Relaxed structures: SrSb2O6

Films of SrSb2O6 with (11-20) faces were cut to different thicknesses. Each has the bulk's composition, and bare surfaces. The in-plane lattice was held at the bulk's, and all atoms relaxed.

The (11-20) surface of SrSb2O6 (P-31m), 5.4 Å film, relaxed in PBE (Quantum ESPRESSO):
18
Lattice="9.2956 0 0 0 5.4568 0 0 0 17.6959" pbc="T T F"
O 2.732 1.05 6.598
O 6.563 1.05 6.598
Sr 4.648 5.111 7.023
O 0 3.043 7.082
Sb 1.55 1.949 7.725
Sb 7.746 1.949 7.725
O 2.735 3.609 7.997
O 6.56 3.609 7.997
O 0 0.678 8.153
O 4.648 4.779 9.543
O 1.912 1.848 9.699
O 7.383 1.848 9.699
Sb 3.098 3.508 9.971
Sb 6.198 3.508 9.971
O 4.648 2.414 10.614
Sr 0 0.345 10.673
O 1.915 4.407 11.098
O 7.38 4.407 11.098

The (11-20) surface of SrSb2O6 (P-31m), 8.0 Å film, relaxed in PBE (Quantum ESPRESSO):
27
Lattice="9.2956 0 0 0 5.4568 0 0 0 20.3726" pbc="T T F"
O 2.85 1.282 6.485
O 6.445 1.282 6.485
O 0 0.839 7.435
Sb 1.56 2.116 7.545
Sb 7.736 2.116 7.545
O 0 3.423 7.47
Sr 4.648 5.421 7.566
O 2.831 3.565 8.345
O 6.465 3.565 8.345
O 1.784 1.441 9.419
O 7.511 1.441 9.419
O 4.648 1.5 9.709
Sr 0 0 10.186
Sb 3.103 2.728 10.186
Sb 6.193 2.728 10.186
O 4.648 3.957 10.664
O 1.784 4.016 10.954
O 7.511 4.016 10.954
O 2.831 1.892 12.028
O 6.465 1.892 12.028
Sr 4.648 0.036 12.807
Sb 1.56 3.341 12.827
Sb 7.736 3.341 12.827
O 0 2.034 12.903
O 0 4.618 12.938
O 2.85 4.175 13.887
O 6.445 4.175 13.887

The (11-20) surface of SrSb2O6 (P-31m), 10.7 Å film, relaxed in PBE (Quantum ESPRESSO):
36
Lattice="9.2956 0 0 0 5.4568 0 0 0 23.0493" pbc="T T F"
O 2.883 1.364 6.466
O 6.412 1.364 6.466
O 0 0.865 7.304
Sb 1.568 2.119 7.555
Sb 7.728 2.119 7.555
O 0 3.423 7.594
Sr 4.648 5.44 7.568
O 2.714 3.629 8.409
O 6.582 3.629 8.409
O 1.804 1.355 9.378
O 7.491 1.355 9.378
O 4.648 1.555 9.523
Sr 0 5.107 9.775
Sb 3.104 2.696 10.184
Sb 6.192 2.696 10.184
O 4.648 3.919 10.654
O 1.65 3.755 11.096
O 7.645 3.755 11.096
O 2.997 1.702 11.953
O 6.298 1.702 11.953
O 0 1.538 12.395
Sb 1.544 2.761 12.865
Sb 7.752 2.761 12.865
Sr 4.648 0.35 13.274
O 0 3.901 13.526
O 2.844 4.102 13.671
O 6.452 4.102 13.671
O 1.934 1.827 14.64
O 7.362 1.827 14.64
Sr 0 0.017 15.481
O 4.648 2.034 15.455
Sb 3.08 3.338 15.494
Sb 6.216 3.338 15.494
O 4.648 4.592 15.745
O 1.765 4.093 16.583
O 7.531 4.093 16.583
